Crystal record: ScTiCu2 (Pmm2)

ScTiCu2 was derived from ScZrCu2 (Pm; itself made from CuZr by substitution) by replacing Zr by Ti.

Method
Quantum ESPRESSO relaxed the cell in PBEsol, with GBRV 1.5 ultrasoft PBEsol pseudopotentials, cutoffs of 45 Ry for the orbitals and 360 Ry for the density, and Gaussian smearing of 0.1 eV.

Computing times, on virtual CPUs of a shared server
Method | k-points | One run
PBEsol (Quantum ESPRESSO) | 12×8×7 | 4.1 min on 8 CPUs
One run is the wall time to compute the 4-atom cell from scratch, at fixed geometry with those k-points, plus any analysis of its bands, orbitals and charges, which differs between methods.

The density of states is a broadened average over interpolated bands, and can be 20% or more from the value at the Fermi level itself. The Fermi velocity is from interpolated bands, which at times puts it 10 to 20% too low. The spins were started parallel, and another order may lie lower.

Properties
Formation energy (eV/atom): PBEsol gives −0.139
Spin moment per atom (μB): PBEsol gives 0.09
Volume per atom (Å³): PBEsol gives 15.10
Density of states at E_F (states/eV per atom): PBEsol gives 0.86
Mean Fermi velocity (10⁵ m/s): PBEsol gives 2.0

It has no band gap in PBEsol, and the states at the Fermi level are mainly Ti d and Sc d. Local-orbital vdW-DF-C09 in the program SIESTA has no result, as it relaxes the parent to another structure. The machine-learned potential MACE-MPA-0 has no result, as it relaxes the parent to another structure.

Structure
The crystal is orthorhombic (Pmm2). Its primitive cell in POSCAR format:
ScTiCu2
1.0
2.9506 0 -0.5144
0 4.3171 0
-2.1484 0 5.1155
Sc Cu Ti
1 2 1
Direct
0.2149 0.5 0.2149
0.1848 0.5 0.6848
0.8256 0 0.3256
0.7747 0 0.7747